Tetragonal W3Si4 from first principles

The starting structure is a calculated one from the Alexandria database (agm003258662).

The geometry is from r2SCAN (our DFT code, 500 eV cutoff) under symmetry constraints. Values from PBEsol (our DFT code) and the machine-learned potential PET-OMAD-S follow a separate relaxation.

Computing times, on virtual CPUs of a shared AMD EPYC server
Method | k-points | One run
r2SCAN (our DFT code) | 11×11×11 | 46 s on 1 CPU
r2SCAN (VASP) | 11×11×11 | not given
PBEsol (our DFT code) | 11×11×11 | 30 s on 1 CPU
MN12-L (VASP) | 11×11×11 | not given
r2SCAN+SOC (our DFT code) | 11×11×11 | 60 s on 2 CPUs
HSE06 (our DFT code) | 10×10×10 | 31 s on 8 CPUs
PET-OMAD-S | n/a | under 1 s on 1 CPU
One run is the wall time to compute the 7-atom cell from scratch, at fixed geometry with those k-points, plus any analysis of its bands, orbitals and charges, which differs between methods.

The density of states is a broadened average over interpolated bands, and can be 20% or more from the value at the Fermi level itself.

data_W3Si4
_symmetry_space_group_name_H-M 'I4/mmm'
_symmetry_Int_Tables_number 139
_cell_length_a 3.182
_cell_length_b 3.182
_cell_length_c 18.997
_cell_angle_alpha 90
_cell_angle_beta 90
_cell_angle_gamma 90
loop_
_atom_site_label
_atom_site_fract_x
_atom_site_fract_y
_atom_site_fract_z
Si1 0 0 0.1405
Si2 0 0 0.4312
W1 0 0 0
W2 0 0 0.295

Formation energy (eV/atom): r2SCAN gives −0.271, PBEsol gives −0.394, PET-OMAD-S gives −0.370
Volume per atom (Å³): r2SCAN gives 13.74, PBEsol gives 13.67, PET-OMAD-S gives 13.68
Bulk modulus (GPa): PBEsol gives 246, PET-OMAD-S gives 224
Density of states at E_F (states/eV per atom): r2SCAN gives 0.17, PBEsol gives 0.17
Shear modulus (GPa): PBEsol gives 189, PET-OMAD-S gives 154
Debye temperature from elasticity (K): PBEsol gives 557, PET-OMAD-S gives 503
Highest phonon at Γ (cm⁻¹): PBEsol gives 439, PET-OMAD-S gives 415

It has no band gap in r2SCAN, and the states at the Fermi level are mainly W d. It has none in HSE06 either.

At 0 K, PBEsol finds no imaginary vibration at the zone centre.